Relaxed structures: ZnO

Biaxial strain was applied to a sheet of ZnO in its plane. Positive strain is tensile. Only the atoms relaxed in the strained cells.

A sheet of ZnO, +0.75% biaxial strain in its plane, relaxed in PBEsol (Quantum ESPRESSO):
2
Lattice="-2.0045 2.0045 0 -2.0045 -2.0045 0 0 0 15.2035" pbc="T T F"
Zn -2.004 0 7.602
O 0 0 7.602

A sheet of ZnO, +1.5% biaxial strain in its plane, relaxed in PBEsol (Quantum ESPRESSO):
2
Lattice="-2.0194 2.0194 0 -2.0194 -2.0194 0 0 0 15.2035" pbc="T T F"
Zn -2.019 0 7.602
O 0 0 7.602

A sheet of ZnO, +3% biaxial strain in its plane, relaxed in PBEsol (Quantum ESPRESSO):
2
Lattice="-2.0493 2.0493 0 -2.0493 -2.0493 0 0 0 15.2035" pbc="T T F"
Zn -2.049 0 7.602
O 0 0 7.602
